Trigonal ScYAlN3 from first principles

ScYAlN3 was built from ScInAlN3 (P3m1; itself made from ScN by substitution) by replacing In by Y.

VASP relaxed the cell in PBEsol, with PBE PAW potentials (N, Al, Sc_sv, Y_sv), a 520 eV cutoff, Gaussian smearing of 0.02 eV. That geometry also served for G0W0@PBE (ABINIT) and MS2 (GPAW). A copy was also relaxed with the machine-learned potential PET-MAD-S 1.6.

Computing times, on virtual CPUs of a shared server
Method | k-points | One run
PBEsol (VASP) | 9×9×3 | not given
MS2 (GPAW) | 9×9×3 | 3.9 min on 2 CPUs
HSEsol (VASP) | 5×5×2 | not given
G0W0@PBE (ABINIT) | 4×4×2 | not given
PET-MAD-S 1.6 | n/a | 1.4 s on 1 CPU
One run is the wall time to compute the 6-atom cell from scratch, at fixed geometry with those k-points, plus any analysis of its bands, orbitals and charges, which differs between methods.

The G0W0@PBE gap is rough, as its k-mesh is coarse.

Band gap (eV): PBEsol gives 0.22, G0W0@PBE gives 1.01, MS2 gives 0.60
Formation energy (eV/atom): PBEsol gives −1.634, PET-MAD-S 1.6 gives −1.742
Volume per atom (Å³): PBEsol gives 11.25, PET-MAD-S 1.6 gives 11.36
Bulk modulus (GPa): PBEsol gives 203, PET-MAD-S 1.6 gives 189
Harmonic-mean electron mass (m_e): MS2 gives 0.297
Harmonic-mean hole mass (m_e): MS2 gives 0.44
Shear modulus (GPa): PBEsol gives 123, PET-MAD-S 1.6 gives 122
Highest TO phonon at Γ (cm⁻¹): PBEsol gives 659, PET-MAD-S 1.6 gives 706

At 0 K, PBEsol finds no imaginary vibration at the zone centre.

The crystal is trigonal (P3m1). Its primitive cell in extended XYZ format, in Å:
6
Lattice="3.1802 0 0 -1.5901 2.7541 0 0 0 7.7043" pbc="T T T"
N 0 1.836 1.393
N 0 0 3.623
N 1.59 0.918 6.526
Al 1.59 0.918 2.521
Sc 0 0 0.123
Y 0 1.836 5.075

Y has 6 N at 2.34 Å; Sc has 6 N at 2.23 to 2.25 Å; Al has 6 N at 2.14 to 2.15 Å.